Relaxed structures: NaNdO2

Films of NaNdO2 with (001) faces were cut to different thicknesses. Each has the bulk's composition, and bare surfaces. The in-plane lattice was held at the bulk's, and all atoms relaxed.

NaNdO2 (I41/amd), spin-polarized, relaxed in PBEsol (VASP):
{"group": "I4_1/amd", "origin": 2, "cell": {"a": 4.693, "c": 10.678}, "sites": [["Na", "4b", 0, 0.25, 0.375], ["Nd", "4a", 0, 0.25, 0.875], ["O", "8e", 0, 0.25, 0.0945]]}
